Relaxed structures from a DFT study of Zr on B's site in BN (F-43m)

They can include metastable forms and reference structures, such as a clean host or a free molecule. Learned potentials proposed many of the starting structures, and made any amorphous part.

A periodic cell (B139N140Zr, charge +1), relaxed in r2SCAN:
280
Lattice="0 -10.829 -7.2194 10.829 7.2194 0 7.2194 0 10.829" pbc="T T T"
N 2.758 -8.074 -6.309
N 1.104 -9.725 -6.114
N 9.723 -4.714 -6.114
B 3.637 -9.014 -5.398
B 1.82 -7.192 -5.403
B 5.415 -7.22 -5.409
B 7.193 -5.426 -5.399
B 8.953 -3.634 -5.344
B 10.855 -1.733 -5.344
N 2.755 -9.92 -4.46
N 0.909 -8.071 -4.463
N 4.522 -8.118 -4.501
N 2.717 -6.308 -4.507
N 6.31 -6.322 -4.502
N 4.518 -4.51 -4.512
N 8.073 -4.517 -4.461
N 6.317 -2.704 -4.511
N 9.928 -2.709 -4.507
B 1.816 -9.009 -3.581
B 3.615 -7.214 -3.603
B 7.216 -7.225 -3.6
B 1.809 -5.413 -3.609
B 5.411 -5.413 -3.603
B 9.01 -5.427 -3.58
B 3.617 -3.613 -3.614
B 7.195 -3.607 -3.584
B 10.826 -3.608 -3.596
B 9.016 -1.796 -3.6
B 10.828 0.027 -3.584
N 2.711 -8.112 -2.696
N 6.319 -8.124 -2.7
N 4.514 -6.315 -2.704
N 8.116 -6.323 -2.694
N 2.716 -4.519 -2.711
N 6.308 -4.51 -2.695
N 9.923 -4.513 -2.702
N 4.523 -2.713 -2.712
N 8.118 -2.703 -2.701
N 11.728 -2.703 -2.705
N 6.317 -0.901 -2.707
N 9.922 -0.896 -2.701
N 8.118 0.902 -2.706
N 11.731 0.917 -2.694
B 3.609 -9.02 -1.802
B 5.416 -7.215 -1.806
B 3.615 -5.418 -1.802
B 7.216 -5.41 -1.801
B 10.829 -5.416 -1.8
B 1.818 -3.635 -1.814
B 5.417 -3.612 -1.799
B 9.022 -3.606 -1.799
B 12.628 -3.61 -1.806
B 3.638 -1.818 -1.816
B 7.217 -1.801 -1.799
B 10.824 -1.8 -1.8
B 5.418 0 -1.805
B 9.018 0.003 -1.8
B 12.632 0.009 -1.796
B 7.215 1.801 -1.806
B 10.826 1.808 -1.798
N 1.103 -1.104 -1.102
N 4.507 -8.113 -0.908
N 8.125 -8.123 -0.901
N 2.706 -6.311 -0.899
N 6.319 -6.306 -0.91
N 9.928 -6.318 -0.901
N 4.523 -4.521 -0.899
N 8.122 -4.509 -0.901
N 11.729 -4.512 -0.903
N 2.756 -2.755 -0.905
N 6.317 -2.707 -0.898
N 9.925 -2.704 -0.901
N 13.522 -2.705 -0.915
N 4.516 -0.906 -0.901
N 8.119 -0.9 -0.898
N 11.726 -0.897 -0.902
N 6.315 0.9 -0.901
N 9.922 0.905 -0.899
N 8.116 2.701 -0.902
N 11.731 2.708 -0.899
N 9.927 4.507 -0.898
B 5.404 -9.011 -0.024
B 3.604 -7.212 -0.002
B 7.222 -7.196 -0.022
B 5.419 -5.412 -0.001
B 9.028 -5.41 -0.001
B 12.631 -5.417 -0.002
B 3.633 -3.633 0.004
B 7.221 -3.608 0.003
B 10.828 -3.607 -0.001
B 14.413 -3.609 -0.025
B 1.874 -1.876 -0.023
B 5.419 -1.807 0.005
B 9.023 -1.803 0.003
B 12.624 -1.801 -0.005
B 3.622 -0.003 0.003
B 7.217 -0.001 0.004
B 10.824 0.003 0.003
B 5.412 1.799 0.002
B 9.018 1.8 0.003
B 12.632 1.806 0.005
B 7.193 3.584 0.002
B 10.826 3.598 0.004
B 8.952 5.344 0.027
Zr 10.829 7.218 0.002
N 6.313 -8.073 0.856
N 4.506 -6.306 0.899
N 8.126 -6.312 0.9
N 11.731 -6.318 0.9
N 2.707 -4.512 0.907
N 6.32 -4.512 0.904
N 9.929 -4.509 0.901
N 13.531 -4.513 0.898
N 4.517 -2.711 0.908
N 8.123 -2.706 0.905
N 11.729 -2.705 0.9
N 15.293 -2.7 0.853
N 2.711 -0.902 0.903
N 6.317 -0.904 0.907
N 9.925 -0.901 0.904
N 13.524 -0.893 0.896
N 4.513 0.899 0.908
N 8.118 0.9 0.907
N 11.726 0.906 0.904
N 6.303 2.693 0.906
N 9.921 2.703 0.908
N 8.071 4.463 0.911
N 11.726 4.509 0.903
B 7.195 -8.956 1.736
B 16.174 -3.584 1.735
B 5.403 -7.191 1.792
B 9.033 -7.211 1.798
B 7.223 -5.41 1.804
B 10.832 -5.411 1.8
B 5.419 -3.612 1.81
B 9.026 -3.608 1.804
B 12.63 -3.608 1.8
B 3.619 -1.813 1.815
B 7.221 -1.807 1.808
B 10.828 -1.803 1.804
B 14.411 -1.79 1.79
B 5.418 -0.005 1.811
B 9.022 -0.002 1.808
B 12.625 0.007 1.805
B 7.213 1.795 1.811
B 10.825 1.802 1.81
B 14.434 1.81 1.808
B 9.008 3.581 1.821
B 12.636 3.603 1.815
B 1.875 0.026 1.878
B 10.8 5.344 1.878
N 6.118 -9.727 2.507
N 8.121 -8.118 2.709
N 6.317 -6.313 2.705
N 9.933 -6.312 2.704
N 4.511 -4.512 2.71
N 8.125 -4.512 2.707
N 11.734 -4.51 2.704
N 15.336 -4.509 2.71
N 6.32 -2.71 2.711
N 9.928 -2.707 2.707
N 13.533 -2.704 2.703
N 4.517 -0.907 2.715
N 8.122 -0.905 2.711
N 11.73 -0.9 2.707
N 15.294 -0.853 2.699
N 6.316 0.897 2.714
N 9.925 0.901 2.711
N 13.523 0.916 2.708
N 8.113 2.694 2.718
N 11.728 2.706 2.713
N 13.535 4.511 2.71
N 11.726 6.32 2.714
N 9.917 4.464 2.759
B 9.096 -8.955 3.636
B 7.221 -7.207 3.608
B 10.856 -7.195 3.61
B 5.413 -5.411 3.611
B 9.03 -5.412 3.606
B 12.637 -5.41 3.608
B 7.222 -3.612 3.61
B 10.832 -3.608 3.606
B 14.428 -3.607 3.608
B 5.418 -1.811 3.614
B 9.026 -1.807 3.609
B 12.632 -1.801 3.607
B 16.174 -1.734 3.583
B 3.634 -0.002 3.637
B 7.221 -0.005 3.614
B 10.829 0 3.611
B 14.415 0.025 3.608
B 5.422 1.803 3.62
B 9.023 1.795 3.618
B 12.629 1.808 3.612
B 10.826 3.585 3.637
B 14.44 3.607 3.614
B 12.638 5.407 3.62
N 8.126 -6.316 4.51
N 11.746 -6.305 4.513
N 6.317 -4.514 4.511
N 9.932 -4.513 4.508
N 13.537 -4.51 4.513
N 4.512 -2.711 4.513
N 8.125 -2.711 4.511
N 11.735 -2.707 4.508
N 15.338 -2.708 4.508
N 6.319 -0.907 4.516
N 9.929 -0.904 4.512
N 13.535 -0.898 4.51
N 17.149 -0.897 4.508
N 4.524 0.902 4.528
N 8.122 0.897 4.517
N 11.731 0.902 4.513
N 15.338 0.908 4.513
N 9.926 2.694 4.527
N 13.535 2.708 4.514
N 11.731 4.508 4.519
N 13.537 6.314 4.517
B 7.22 -5.417 5.41
B 10.838 -5.408 5.414
B 5.413 -3.614 5.412
B 9.029 -3.616 5.406
B 12.635 -3.606 5.414
B 7.221 -1.811 5.412
B 10.836 -1.806 5.407
B 14.432 -1.797 5.418
B 5.42 -0.003 5.419
B 9.028 -0.004 5.413
B 12.637 0.001 5.41
B 16.237 0.009 5.42
B 7.223 1.803 5.417
B 10.831 1.8 5.419
B 14.437 1.808 5.417
B 9.026 3.605 5.421
B 12.635 3.607 5.419
B 14.438 5.408 5.416
N 8.124 -4.526 6.304
N 6.316 -2.714 6.312
N 9.936 -2.716 6.305
N 8.126 -0.908 6.315
N 11.745 -0.903 6.305
N 15.34 -0.901 6.317
N 6.319 0.902 6.319
N 9.931 0.899 6.317
N 13.537 0.903 6.317
N 17.143 0.907 6.319
N 11.732 2.706 6.319
N 15.339 2.708 6.318
N 13.536 4.51 6.319
N 15.339 6.313 6.314
B 7.22 -3.636 7.195
B 9.039 -1.821 7.192
B 12.639 -1.803 7.216
B 7.222 -0.003 7.21
B 10.855 -0.003 7.196
B 14.436 0.003 7.221
B 9.033 1.807 7.214
B 12.637 1.806 7.218
B 16.237 1.805 7.22
B 10.832 3.61 7.218
B 14.437 3.607 7.218
B 16.238 5.406 7.211
N 8.129 -2.758 8.074
N 6.32 -0.902 8.118
N 9.977 -0.912 8.075
N 8.121 0.897 8.12
N 11.737 0.902 8.12
N 9.928 2.706 8.122
N 13.537 2.707 8.121
N 17.142 2.703 8.121
N 15.34 4.511 8.122
B 7.245 -1.876 8.955
B 9.095 -0.028 8.956
B 10.838 1.809 9.018
B 12.634 3.609 9.019
B 16.235 3.6 9.02
B 14.43 5.409 9.017
N 9.932 0.897 9.931
N 11.736 2.708 9.925
N 13.532 4.51 9.924

A periodic cell (B139N140Zr, atomic moments summing to 0.7 μB), relaxed in r2SCAN:
280
Lattice="0 -10.829 -7.2194 10.829 7.2194 0 7.2194 0 10.829" pbc="T T T"
N 2.772 -8.063 -6.305
N 1.16 -9.701 -6.061
N 9.743 -4.713 -6.134
B 3.645 -9.011 -5.391
B 1.825 -7.189 -5.4
B 5.42 -7.216 -5.409
B 7.202 -5.423 -5.404
B 8.978 -3.655 -5.37
B 10.877 -1.737 -5.332
N 0.915 -8.059 -4.452
N 4.528 -8.113 -4.497
N 2.721 -6.301 -4.506
N 6.312 -6.318 -4.502
N 4.521 -4.507 -4.515
N 8.076 -4.515 -4.465
N 6.319 -2.702 -4.515
N 9.934 -2.71 -4.505
N 2.775 -9.917 -4.442
B 1.823 -9.006 -3.577
B 3.618 -7.209 -3.603
B 7.218 -7.221 -3.601
B 1.811 -5.407 -3.609
B 5.415 -5.409 -3.606
B 9.014 -5.425 -3.587
B 3.619 -3.609 -3.615
B 7.202 -3.608 -3.591
B 10.829 -3.609 -3.603
B 9.022 -1.801 -3.606
B 10.831 0.031 -3.583
N 2.714 -8.105 -2.694
N 6.321 -8.12 -2.7
N 4.515 -6.31 -2.706
N 8.117 -6.321 -2.695
N 2.718 -4.514 -2.713
N 6.31 -4.506 -2.698
N 9.925 -4.512 -2.702
N 4.525 -2.71 -2.714
N 8.12 -2.702 -2.702
N 11.73 -2.701 -2.705
N 6.32 -0.901 -2.709
N 9.924 -0.894 -2.702
N 8.12 0.902 -2.709
N 11.733 0.924 -2.693
B 3.609 -9.016 -1.804
B 5.416 -7.209 -1.809
B 3.615 -5.41 -1.804
B 7.217 -5.407 -1.805
B 10.828 -5.415 -1.803
B 1.817 -3.623 -1.814
B 5.418 -3.609 -1.802
B 9.024 -3.606 -1.803
B 12.627 -3.608 -1.81
B 3.633 -1.816 -1.815
B 7.22 -1.801 -1.803
B 10.825 -1.798 -1.804
B 5.418 -0.001 -1.806
B 9.021 0.004 -1.802
B 12.633 0.015 -1.797
B 7.218 1.803 -1.805
B 10.828 1.815 -1.799
N 1.085 -1.102 -1.084
N 4.505 -8.106 -0.913
N 8.125 -8.121 -0.903
N 2.705 -6.305 -0.901
N 6.319 -6.3 -0.914
N 9.927 -6.318 -0.9
N 4.523 -4.516 -0.901
N 8.123 -4.508 -0.901
N 11.728 -4.511 -0.904
N 2.756 -2.748 -0.907
N 6.319 -2.705 -0.9
N 9.925 -2.702 -0.903
N 13.517 -2.701 -0.921
N 4.519 -0.905 -0.902
N 8.12 -0.899 -0.9
N 11.725 -0.893 -0.905
N 6.317 0.9 -0.901
N 9.922 0.908 -0.9
N 8.116 2.703 -0.903
N 11.732 2.712 -0.901
N 9.927 4.502 -0.9
B 5.397 -9.007 -0.031
B 3.602 -7.205 -0.006
B 7.22 -7.192 -0.027
B 5.418 -5.407 -0.005
B 9.028 -5.411 -0.001
B 12.63 -5.416 -0.003
B 3.629 -3.624 -0.001
B 7.222 -3.607 0.001
B 10.828 -3.606 -0.003
B 14.406 -3.606 -0.033
B 1.844 -1.859 -0.03
B 5.418 -1.806 0.003
B 9.023 -1.801 0.001
B 12.621 -1.797 -0.01
B 3.62 -0.004 0.006
B 7.218 0 0.003
B 10.823 0.007 0
B 5.414 1.801 0.003
B 9.019 1.806 0.003
B 12.631 1.814 0.002
B 7.199 3.591 0.003
B 10.827 3.608 0.003
B 8.984 5.359 0.032
N 6.308 -8.061 0.842
N 15.273 -2.696 0.833
N 4.504 -6.299 0.894
N 8.126 -6.313 0.9
N 11.731 -6.318 0.899
N 2.706 -4.508 0.905
N 6.32 -4.51 0.902
N 9.929 -4.509 0.9
N 13.528 -4.512 0.894
N 4.518 -2.709 0.907
N 8.124 -2.705 0.903
N 11.728 -2.702 0.897
N 2.714 -0.898 0.907
N 6.319 -0.903 0.907
N 9.924 -0.898 0.902
N 13.518 -0.887 0.889
N 4.518 0.901 0.911
N 8.119 0.902 0.906
N 11.724 0.911 0.901
N 6.306 2.696 0.907
N 9.919 2.706 0.907
N 8.073 4.468 0.909
N 11.726 4.505 0.903
B 7.176 -8.961 1.72
B 16.163 -3.576 1.721
B 5.399 -7.187 1.786
B 9.03 -7.221 1.801
B 7.223 -5.411 1.803
B 10.832 -5.412 1.8
B 5.418 -3.609 1.807
B 9.027 -3.608 1.803
B 12.63 -3.607 1.796
B 3.614 -1.807 1.81
B 7.221 -1.805 1.807
B 10.827 -1.801 1.802
B 14.404 -1.786 1.78
B 5.418 -0.003 1.813
B 9.022 0.001 1.807
B 12.622 0.013 1.801
B 7.215 1.799 1.811
B 10.823 1.809 1.808
B 14.431 1.816 1.804
B 9.01 3.591 1.819
B 12.63 3.61 1.807
B 10.795 5.359 1.847
B 1.886 0.033 1.887
N 6.062 -9.701 2.447
N 8.116 -8.131 2.714
N 6.316 -6.313 2.703
N 9.933 -6.314 2.704
N 4.511 -4.51 2.707
N 8.126 -4.512 2.706
N 11.734 -4.509 2.702
N 15.335 -4.505 2.703
N 6.321 -2.709 2.71
N 9.929 -2.706 2.704
N 13.53 -2.701 2.697
N 4.521 -0.906 2.717
N 8.123 -0.903 2.709
N 11.729 -0.897 2.704
N 15.281 -0.841 2.691
N 6.318 0.899 2.715
N 9.924 0.902 2.71
N 13.518 0.922 2.705
N 8.114 2.697 2.718
N 11.726 2.709 2.713
N 13.535 4.513 2.709
N 11.732 6.323 2.715
N 9.918 4.469 2.758
Zr 7.217 -10.675 3.613
B 7.222 -7.218 3.606
B 10.861 -7.192 3.612
B 5.414 -5.412 3.608
B 9.03 -5.414 3.605
B 12.642 -5.407 3.607
B 7.223 -3.611 3.608
B 10.834 -3.608 3.604
B 14.433 -3.607 3.603
B 5.419 -1.809 3.613
B 9.027 -1.806 3.608
B 12.633 -1.8 3.603
B 16.161 -1.738 3.559
B 3.641 0.002 3.644
B 7.221 -0.003 3.615
B 10.828 0.002 3.609
B 14.411 0.03 3.602
B 5.425 1.806 3.622
B 9.022 1.798 3.618
B 12.626 1.812 3.61
B 10.823 3.592 3.632
B 14.438 3.61 3.611
B 12.635 5.412 3.615
B 9.111 -8.961 3.656
N 8.128 -6.317 4.509
N 11.751 -6.3 4.513
N 6.318 -4.514 4.509
N 9.934 -4.512 4.506
N 13.538 -4.508 4.51
N 4.512 -2.71 4.511
N 8.125 -2.71 4.509
N 11.736 -2.705 4.505
N 15.335 -2.709 4.499
N 6.321 -0.906 4.516
N 9.929 -0.903 4.51
N 13.534 -0.896 4.506
N 17.155 -0.909 4.501
N 4.53 0.905 4.533
N 8.122 0.898 4.517
N 11.731 0.903 4.512
N 15.339 0.907 4.51
N 9.925 2.695 4.526
N 13.535 2.709 4.513
N 11.732 4.509 4.519
N 13.539 6.315 4.519
B 7.222 -5.418 5.408
B 10.841 -5.404 5.413
B 5.414 -3.611 5.412
B 9.03 -3.615 5.406
B 12.639 -3.604 5.411
B 7.222 -1.81 5.413
B 10.837 -1.806 5.406
B 14.437 -1.801 5.41
B 5.421 -0.001 5.422
B 9.028 -0.004 5.415
B 12.638 0.001 5.408
B 16.241 0.001 5.415
B 7.223 1.805 5.418
B 10.829 1.8 5.419
B 14.439 1.808 5.415
B 9.025 3.605 5.42
B 12.634 3.609 5.418
B 14.438 5.41 5.415
N 8.125 -4.524 6.302
N 6.317 -2.713 6.311
N 9.938 -2.714 6.303
N 8.126 -0.908 6.313
N 11.746 -0.902 6.303
N 15.343 -0.903 6.313
N 6.318 0.904 6.317
N 9.932 0.898 6.316
N 13.539 0.903 6.314
N 17.145 0.906 6.316
N 11.732 2.705 6.319
N 15.34 2.709 6.316
N 13.536 4.51 6.318
N 15.337 6.314 6.312
B 7.223 -3.629 7.198
B 9.038 -1.819 7.197
B 12.641 -1.803 7.213
B 7.22 -0.004 7.213
B 10.851 -0.006 7.199
B 14.439 0.001 7.218
B 9.028 1.801 7.217
B 12.637 1.805 7.218
B 16.24 1.806 7.218
B 10.83 3.608 7.219
B 14.439 3.61 7.219
B 16.242 5.411 7.215
N 8.129 -2.752 8.073
N 6.316 -0.899 8.115
N 9.976 -0.911 8.075
N 8.117 0.896 8.114
N 11.739 0.902 8.118
N 9.928 2.703 8.123
N 13.538 2.707 8.12
N 17.144 2.705 8.118
N 15.341 4.512 8.121
B 7.252 -1.861 8.985
B 9.072 -0.048 8.98
B 10.837 1.803 9.023
B 12.636 3.609 9.02
B 16.242 3.606 9.024
B 14.436 5.414 9.019
N 9.939 0.896 9.936
N 11.739 2.709 9.925
N 13.534 4.511 9.923

A periodic cell (B63N64Zr, charge +1), relaxed in HSE06:
128
Lattice="-7.2194 0 7.2194 0 7.2194 7.2194 -7.2194 7.2194 0" pbc="T T T"
B -3.61 3.609 0.001
Zr -7.219 7.22 0.036
B -3.615 1.808 1.808
B -5.411 3.604 1.809
B -1.809 3.614 1.808
B -3.605 5.41 1.808
N -2.708 2.706 2.704
N -4.513 4.511 2.704
N -6.323 6.321 2.704
N -8.117 8.115 2.704
B -3.612 0 3.611
B -5.411 1.808 3.603
B -1.81 1.808 3.614
B -7.218 3.607 3.611
B -3.61 3.609 3.609
B -0.002 3.61 3.611
B -9.031 5.408 3.627
B -5.41 5.409 3.614
B -1.81 5.409 3.603
B -7.22 7.218 3.619
B -3.609 7.217 3.611
B -5.409 9.029 3.627
N -4.512 2.707 4.508
N -6.315 4.512 4.51
N -2.708 4.51 4.508
N -8.123 6.316 4.512
N -4.514 6.314 4.51
N -9.926 8.123 4.51
N -6.317 8.121 4.512
N -8.125 9.924 4.51
B -3.604 1.809 5.409
B -9.028 3.623 5.41
B -5.41 3.614 5.409
B -1.81 3.603 5.409
B -10.816 5.41 5.41
B -7.218 5.415 5.416
B -3.616 5.408 5.409
B -9.023 7.221 5.416
B -5.417 7.216 5.416
B -7.222 9.021 5.416
B -3.625 9.027 5.41
B -5.411 10.814 5.41
N -6.319 2.709 6.318
N -8.122 4.513 6.314
N -4.514 4.512 6.312
N -9.925 6.316 6.314
N -6.318 6.316 6.315
N -2.711 6.318 6.317
N -11.728 8.119 6.317
N -8.122 8.12 6.315
N -4.515 8.121 6.314
N -9.926 9.925 6.312
N -6.318 9.923 6.314
N -8.12 11.728 6.318
B -7.218 3.619 7.218
B -3.61 3.609 7.217
B -9.023 5.416 7.221
B -5.417 5.415 7.217
B -10.819 7.22 7.218
B -7.22 7.218 7.219
B -3.62 7.216 7.218
B -9.023 9.022 7.217
B -5.417 9.021 7.221
B -12.569 9.088 7.24
B -7.222 10.818 7.218
B -9.09 12.568 7.239
N -8.117 2.708 8.115
N -9.926 4.512 8.121
N -6.316 4.514 8.12
N -11.73 6.321 8.115
N -8.122 6.317 8.119
N -4.515 6.315 8.12
N -9.925 8.122 8.12
N -6.318 8.12 8.119
N -2.71 8.116 8.116
N -8.123 9.923 8.12
N -4.513 9.925 8.121
N -11.696 9.962 8.123
N -9.963 11.694 8.123
N -6.323 11.729 8.116
N -13.331 8.325 8.316
N -8.33 13.329 8.317
B -5.409 3.626 9.03
B -7.222 5.415 9.022
B -3.627 5.407 9.03
B -9.023 7.217 9.022
B -5.417 7.22 9.022
B -10.812 9.029 9.03
B -7.218 9.021 9.022
B -9.031 10.811 9.03
B -12.567 7.244 9.088
B -14.413 9.09 9.088
B -7.246 12.566 9.088
B -9.092 14.412 9.088
N -8.124 4.512 9.923
N -9.927 6.314 9.922
N -6.317 6.316 9.922
N -8.123 8.121 9.922
N -4.513 8.123 9.923
N -9.926 9.925 9.927
N -6.315 9.925 9.923
N -11.732 11.731 9.927
N -11.696 8.124 9.961
N -13.534 9.962 9.961
N -8.125 11.695 9.96
N -9.963 13.532 9.961
B -5.411 5.409 10.815
B -7.22 7.218 10.818
B -9.029 9.028 10.815
B -10.83 10.828 10.83
N -8.121 6.317 11.723
N -9.959 8.122 11.698
N -6.319 8.119 11.723
N -11.732 9.926 11.732
N -8.123 9.957 11.698
N -13.536 11.699 11.698
N -9.928 11.73 11.732
N -11.701 13.534 11.698
B -9.082 7.239 12.572
B -7.241 9.081 12.572
B -14.419 12.576 12.572
B -12.577 14.418 12.573
N -8.305 8.302 13.342
N -13.354 13.354 13.342
N -9.958 9.957 13.533
N -11.701 11.7 13.533
B -9.084 9.082 14.413
B -12.575 12.574 14.413

A periodic cell (B63N64Zr, net moment 1 μB), relaxed in HSE06:
128
Lattice="-7.2194 0 7.2194 0 7.2194 7.2194 -7.2194 7.2194 0" pbc="T T T"
B -1.807 3.602 1.807
B -3.608 5.408 1.806
N -2.707 2.699 2.704
N -4.513 4.506 2.704
N -6.317 6.32 2.707
N -8.112 8.112 2.712
B -3.611 3.604 3.609
B -9.029 5.409 3.619
B -5.414 5.408 3.611
B -1.807 5.408 3.606
B -7.216 7.214 3.616
B -3.609 7.217 3.611
B -9.025 9.019 3.614
B -5.404 9.031 3.631
B -7.218 10.834 3.619
N -4.513 2.7 4.51
N -6.315 4.507 4.512
N -2.709 4.506 4.509
N -8.121 6.312 4.514
N -4.514 6.31 4.511
N -9.925 8.119 4.512
N -6.315 8.12 4.514
N -8.123 9.922 4.512
B -5.412 3.603 5.412
B -10.822 5.41 5.411
B -7.218 5.41 5.415
B -3.613 5.407 5.412
B -9.023 7.217 5.416
B -5.416 7.213 5.415
B -10.825 9.02 5.414
B -7.22 9.021 5.416
B -3.63 9.029 5.405
B -9.024 10.822 5.415
B -5.413 10.823 5.413
N -6.325 2.692 6.323
N -8.122 4.507 6.315
N -4.515 4.507 6.312
N -9.923 6.313 6.316
N -6.318 6.312 6.316
N -2.712 6.317 6.312
N -11.724 8.114 6.323
N -8.121 8.118 6.316
N -4.517 8.119 6.312
N -9.925 9.922 6.313
N -6.317 9.922 6.314
N -8.121 11.72 6.317
Zr -7.222 0.165 7.245
B -7.219 3.603 7.219
B -9.023 5.41 7.221
B -5.416 5.41 7.217
B -10.823 7.215 7.222
B -7.22 7.216 7.219
B -3.617 7.212 7.215
B -9.023 9.022 7.219
B -5.417 9.021 7.219
B -10.821 10.833 7.221
B -7.221 10.823 7.219
B -3.619 10.833 7.217
B -9.058 12.583 7.246
B -12.554 9.079 7.26
N -8.113 2.69 8.111
N -9.925 4.506 8.121
N -6.317 4.508 8.12
N -11.728 6.32 8.121
N -8.122 6.312 8.119
N -4.516 6.312 8.118
N -9.923 8.12 8.123
N -6.319 8.118 8.119
N -2.715 8.112 8.11
N -8.123 9.922 8.12
N -4.515 9.922 8.12
N -11.684 9.97 8.126
N -9.958 11.702 8.121
N -6.321 11.72 8.117
N -8.302 13.336 8.292
N -13.276 8.347 8.373
B -7.221 5.41 9.023
B -3.62 5.409 9.029
B -9.024 7.214 9.023
B -5.417 7.216 9.022
B -10.808 9.031 9.035
B -7.22 9.021 9.022
B -3.615 9.019 9.024
B -12.624 10.846 9.034
B -9.028 10.822 9.027
B -5.417 10.822 9.022
B -12.558 7.247 9.097
B -14.394 9.081 9.105
B -7.25 12.583 9.054
B -9.065 14.39 9.062
N -8.124 4.506 9.922
N -9.926 6.31 9.922
N -6.319 6.312 9.921
N -8.125 8.12 9.92
N -4.514 8.119 9.922
N -9.925 9.931 9.925
N -6.317 9.922 9.922
N -11.731 11.734 9.927
N -11.683 8.123 9.974
N -13.531 9.97 9.973
N -8.122 11.702 9.955
N -9.961 13.533 9.958
B -5.412 5.41 10.822
B -7.223 7.213 10.822
B -9.034 9.03 10.81
B -5.415 9.019 10.823
B -10.829 10.832 10.83
B -7.222 10.833 10.822
B -10.831 14.434 10.83
N -8.125 6.316 11.722
N -9.972 8.123 11.684
N -6.325 8.114 11.72
N -11.733 9.931 11.733
N -8.127 9.967 11.685
N -13.537 11.704 11.702
N -9.928 11.733 11.73
N -11.702 13.534 11.7
B -9.093 7.244 12.562
B -7.262 9.074 12.557
B -9.034 10.844 12.625
B -14.412 12.587 12.603
B -12.601 14.394 12.597
N -8.364 8.331 13.284
N -13.374 13.35 13.364
N -9.972 9.966 13.53
N -11.704 11.705 13.535
B -9.101 9.075 14.393
B -12.607 12.587 14.408

A periodic cell (B63N64Zr, charge -1, net moment 2 μB), relaxed in HSE06:
128
Lattice="-7.2194 0 7.2194 0 7.2194 7.2194 -7.2194 7.2194 0" pbc="T T T"
B -1.809 3.603 1.808
B -3.616 5.41 1.808
B -5.378 7.25 1.877
B -7.188 9.06 1.878
N -2.712 2.7 2.709
N -4.518 4.506 2.71
N -6.319 6.321 2.722
N -8.117 8.118 2.721
B -3.615 3.604 3.614
B -5.421 5.414 3.616
B -1.809 5.41 3.616
B -7.221 7.217 3.616
B -3.612 7.221 3.611
B -9.024 9.016 3.616
B -5.407 9.031 3.624
B -7.217 10.827 3.611
N -4.521 2.697 4.519
N -6.32 4.508 4.516
N -2.713 4.506 4.515
N -8.124 6.314 4.516
N -4.516 6.312 4.514
N -9.929 8.118 4.516
N -6.316 8.122 4.516
N -8.126 9.922 4.514
B -5.42 3.604 5.421
B -7.222 5.412 5.417
B -3.618 5.413 5.421
B -9.026 7.216 5.417
B -5.416 7.217 5.415
B -1.878 7.25 5.376
B -10.832 9.018 5.42
B -7.221 9.022 5.415
B -3.624 9.031 5.407
B -9.025 10.821 5.421
B -5.408 10.815 5.408
B -7.188 12.56 5.378
N -6.335 2.7 6.333
N -8.126 4.513 6.318
N -4.519 4.508 6.317
N -9.925 6.312 6.318
N -6.32 6.315 6.318
N -2.724 6.319 6.317
N -11.735 8.103 6.333
N -8.123 8.118 6.318
N -4.518 8.122 6.313
N -9.929 9.92 6.317
N -6.316 9.92 6.314
N -8.119 11.714 6.317
Zr -7.075 0.151 7.085
B -7.228 3.607 7.229
B -9.028 5.41 7.224
B -5.417 5.411 7.222
B -10.83 7.21 7.229
B -7.222 7.216 7.221
B -3.617 7.217 7.22
B -9.027 9.021 7.222
B -5.416 9.022 7.221
B -1.879 9.06 7.185
B -10.818 10.839 7.228
B -7.221 10.822 7.22
B -3.611 10.828 7.216
B -9.032 12.625 7.247
B -5.38 12.56 7.186
B -12.575 9.08 7.295
N -8.122 2.7 8.12
N -9.93 4.509 8.126
N -6.32 4.512 8.125
N -11.738 6.316 8.12
N -8.124 6.314 8.122
N -4.519 6.314 8.121
N -9.926 8.118 8.125
N -6.321 8.117 8.121
N -2.724 8.118 8.115
N -8.124 9.92 8.122
N -4.517 9.921 8.123
N -11.682 9.975 8.13
N -9.946 11.712 8.117
N -6.32 11.713 8.115
N -8.262 13.392 8.258
N -13.306 8.351 8.398
B -7.225 5.41 9.027
B -9.028 7.214 9.027
B -5.417 7.216 9.026
B -10.812 9.031 9.038
B -7.223 9.021 9.026
B -3.617 9.015 9.024
B -12.626 10.845 9.038
B -9.024 10.831 9.023
B -5.423 10.821 9.024
B -10.827 12.633 9.024
B -7.248 12.626 9.031
B -9.03 14.409 9.03
N -8.128 4.509 9.927
N -9.929 6.31 9.927
N -6.32 6.311 9.924
N -8.127 8.118 9.924
N -4.518 8.118 9.928
N -9.923 9.933 9.922
N -6.32 9.92 9.928
N -11.725 11.734 9.922
N -8.12 11.712 9.943
N -9.945 13.538 9.943
N -11.686 8.123 9.97
N -13.535 9.972 9.971
B -7.229 7.209 10.832
B -9.038 9.031 10.812
B -5.421 9.017 10.833
B -10.827 10.831 10.827
B -7.228 10.84 10.818
B -12.627 12.621 10.813
B -9.024 12.634 10.826
B -10.818 14.43 10.818
N -8.124 6.315 11.735
N -9.972 8.123 11.683
N -6.335 8.103 11.735
N -11.73 9.928 11.729
N -8.133 9.974 11.682
N -13.535 11.687 11.684
N -9.924 11.734 11.723
N -11.684 13.526 11.683
B -7.299 9.08 12.576
B -9.038 10.846 12.627
B -10.813 12.62 12.628
B -12.58 14.36 12.58
N -8.401 8.347 13.306
N -13.314 13.258 13.31
N -9.972 9.973 13.534
N -11.686 11.687 13.534
